Relaxed structures: Pd5SnGe

In Pd5SnGe, one Sn atom in 4 was replaced by Mg or Cd. All runs used one cell of 28 atoms, in which the atoms and the lattice relaxed.

Pd5SnGe (P4/mmm), relaxed in HSE06:
{"group": "P4/mmm", "cell": {"a": 4.006, "c": 6.991}, "sites": [["Ge", "1b", 0, 0, 0.5], ["Pd", "1a", 0, 0, 0], ["Pd", "4i", 0, 0.5, 0.2881], ["Sn", "1c", 0.5, 0.5, 0]]}

Mg substituting for Sn in Pd5SnGe (P4/mmm), 1 in 4, relaxed in r2SCAN:
{"group": "I4/mmm", "cell": {"a": 8.014, "c": 13.947}, "sites": [["Ge", "8f", 0.25, 0.25, 0.25], ["Mg", "2b", 0, 0, 0.5], ["Pd", "8h", 0.2485, 0.2485, 0.5], ["Pd", "16n", 0, 0.2498, 0.1429], ["Pd", "16n", 0, 0.2499, 0.3567], ["Sn", "2a", 0, 0, 0], ["Sn", "4c", 0, 0.5, 0]]}

Mg substituting for Sn in Pd5SnGe (P4/mmm), 1 in 4, relaxed in PBEsol:
{"group": "I4/mmm", "cell": {"a": 7.967, "c": 13.847}, "sites": [["Ge", "8f", 0.25, 0.25, 0.25], ["Mg", "2a", 0, 0, 0], ["Pd", "8h", 0.2486, 0.2486, 0], ["Pd", "16n", 0, 0.2497, 0.3572], ["Pd", "16n", 0, 0.2499, 0.1432], ["Sn", "2b", 0, 0, 0.5], ["Sn", "4c", 0, 0.5, 0]]}

Mg substituting for Sn in Pd5SnGe (P4/mmm), 1 in 4, relaxed in HSE06:
{"group": "I4/mmm", "cell": {"a": 7.997, "c": 13.968}, "sites": [["Ge", "8f", 0.25, 0.25, 0.25], ["Mg", "2b", 0, 0, 0.5], ["Pd", "8h", 0.2493, 0.2493, 0.5], ["Pd", "16n", 0, 0.2496, 0.1436], ["Pd", "16n", 0, 0.2504, 0.3561], ["Sn", "2a", 0, 0, 0], ["Sn", "4c", 0, 0.5, 0]]}

Cd substituting for Sn in Pd5SnGe (P4/mmm), 1 in 4, relaxed in r2SCAN:
{"group": "I4/mmm", "cell": {"a": 8.029, "c": 13.976}, "sites": [["Cd", "2b", 0, 0, 0.5], ["Ge", "8f", 0.25, 0.25, 0.25], ["Pd", "8h", 0.2487, 0.2487, 0], ["Pd", "16n", 0, 0.2494, 0.1436], ["Pd", "16n", 0, 0.2515, 0.3562], ["Sn", "2a", 0, 0, 0], ["Sn", "4c", 0, 0.5, 0]]}

Cd substituting for Sn in Pd5SnGe (P4/mmm), 1 in 4, relaxed in PBEsol:
{"group": "I4/mmm", "cell": {"a": 7.981, "c": 13.868}, "sites": [["Cd", "2a", 0, 0, 0], ["Ge", "8f", 0.25, 0.25, 0.25], ["Pd", "8h", 0.249, 0.249, 0.5], ["Pd", "16n", 0, 0.2495, 0.3566], ["Pd", "16n", 0, 0.2512, 0.1436], ["Sn", "2b", 0, 0, 0.5], ["Sn", "4c", 0, 0.5, 0]]}

Cd substituting for Sn in Pd5SnGe (P4/mmm), 1 in 4, relaxed in HSE06:
{"group": "I4/mmm", "cell": {"a": 8.011, "c": 14.005}, "sites": [["Cd", "2b", 0, 0, 0.5], ["Ge", "8f", 0.25, 0.25, 0.25], ["Pd", "8h", 0.2477, 0.2477, 0], ["Pd", "16n", 0, 0.2493, 0.1443], ["Pd", "16n", 0, 0.252, 0.3556], ["Sn", "2a", 0, 0, 0], ["Sn", "4c", 0, 0.5, 0]]}
